Relaxed structures: Li2MnO3

A uniaxial stress strained Li2MnO3 along [010]. Positive strain is tensile. The atoms and the rest of the lattice relaxed, so that the only stress is the imposed one.

Li2MnO3 (C2/m), -1.6% uniaxial strain along [010], spin-polarized, relaxed in LDA (VASP):
{"group": "C2/m", "cell": {"a": 4.849, "b": 8.222, "c": 4.922, "beta": 109.48}, "sites": [["Li", "2b", 0, 0.5, 0], ["Li", "2c", 0, 0, 0.5], ["Li", "4h", 0, 0.3399, 0.5], ["Mn", "4g", 0, 0.1672, 0], ["O", "4i", 0.2227, 0, 0.2308], ["O", "8j", 0.2446, 0.177, 0.7739]]}

Li2MnO3 (C2/m), -0.8% uniaxial strain along [010], spin-polarized, relaxed in LDA (VASP):
{"group": "C2/m", "cell": {"a": 4.841, "b": 8.289, "c": 4.914, "beta": 109.46}, "sites": [["Li", "2b", 0, 0.5, 0], ["Li", "2c", 0, 0, 0.5], ["Li", "4h", 0, 0.3399, 0.5], ["Mn", "4g", 0, 0.1672, 0], ["O", "4i", 0.2219, 0, 0.23], ["O", "8j", 0.2451, 0.1775, 0.7739]]}

Li2MnO3 (C2/m), +0.8% uniaxial strain along [010], spin-polarized, relaxed in LDA (VASP):
{"group": "C2/m", "cell": {"a": 4.824, "b": 8.422, "c": 4.897, "beta": 109.38}, "sites": [["Li", "2b", 0, 0.5, 0], ["Li", "2c", 0, 0, 0.5], ["Li", "4h", 0, 0.3399, 0.5], ["Mn", "4g", 0, 0.1669, 0], ["O", "4i", 0.2203, 0, 0.2285], ["O", "8j", 0.2462, 0.1787, 0.7739]]}

Li2MnO3 (C2/m), +1.6% uniaxial strain along [010], spin-polarized, relaxed in LDA (VASP):
{"group": "C2/m", "cell": {"a": 4.816, "b": 8.489, "c": 4.889, "beta": 109.33}, "sites": [["Li", "2b", 0, 0.5, 0], ["Li", "2c", 0, 0, 0.5], ["Li", "4h", 0, 0.3398, 0.5], ["Mn", "4g", 0, 0.1668, 0], ["O", "4i", 0.2195, 0, 0.2279], ["O", "8j", 0.2468, 0.1793, 0.7739]]}

Li2MnO3 (C2/m), +1.6% uniaxial strain along [010], other dimensions held, spin-polarized, relaxed in LDA (VASP):
{"group": "C2/m", "cell": {"a": 4.832, "b": 8.489, "c": 4.904, "beta": 109.42}, "sites": [["Li", "2b", 0, 0.5, 0], ["Li", "2c", 0, 0, 0.5], ["Li", "4h", 0, 0.3397, 0.5], ["Mn", "4g", 0, 0.1669, 0], ["O", "4i", 0.219, 0, 0.2276], ["O", "8j", 0.2463, 0.1794, 0.7746]]}
